Relaxed structures: MgGeO3

In MgGeO3, a fraction x of the Mg atoms was replaced by Zn. Every composition used one cell of 10 atoms with 2 of these sites, and the atoms and the lattice relaxed.

MgGeO3 (Cm), relaxed in PBEsol (GPAW):
{"group": "Cm", "cell": {"a": 12.45, "b": 2.982, "c": 6.044, "beta": 104.11}, "sites": [["Ge", "2a", 0.0959, 0, 0.805], ["Ge", "2a", 0.3328, 0, 0.6746], ["Mg", "2a", 0.1478, 0.5, 0.305], ["Mg", "2a", 0.404, 0.5, 0.2068], ["O", "2a", 0.008, 0.5, 0.7452], ["O", "2a", 0.174, 0, 0.5912], ["O", "2a", 0.1755, 0, 0.0847], ["O", "2a", 0.3233, 0.5, 0.46], ["O", "2a", 0.3448, 0.5, 0.8695], ["O", "2a", 0.494, 0, 0.258]]}

MgZnGe2O6 (Cm), relaxed in PBEsol (GPAW):
{"group": "Cm", "cell": {"a": 11.971, "b": 2.985, "c": 6.336, "beta": 107.07}, "sites": [["Ge", "2a", 0.1654, 0.5, 0.3254], ["Ge", "2a", 0.3956, 0.5, 0.1866], ["Mg", "2a", 0.1148, 0, 0.8067], ["O", "2a", 0.0147, 0.5, 0.7486], ["O", "2a", 0.1493, 0, 0.1376], ["O", "2a", 0.179, 0, 0.5363], ["O", "2a", 0.3066, 0.5, 0.9118], ["O", "2a", 0.3288, 0.5, 0.4013], ["O", "2a", 0.4879, 0, 0.2458], ["Zn", "2a", 0.3577, 0, 0.6999]]}

ZnGeO3 (Cm), relaxed in PBEsol (GPAW):
{"group": "Cm", "cell": {"a": 12.467, "b": 2.985, "c": 6.07, "beta": 104.54}, "sites": [["Ge", "2a", 0.0935, 0, 0.7984], ["Ge", "2a", 0.3307, 0, 0.6761], ["O", "2a", 0.0051, 0.5, 0.7453], ["O", "2a", 0.174, 0, 0.5946], ["O", "2a", 0.1746, 0, 0.0779], ["O", "2a", 0.3218, 0.5, 0.4595], ["O", "2a", 0.3462, 0.5, 0.8727], ["O", "2a", 0.4978, 0, 0.2743], ["Zn", "2a", 0.1492, 0.5, 0.2904], ["Zn", "2a", 0.4069, 0.5, 0.2107]]}
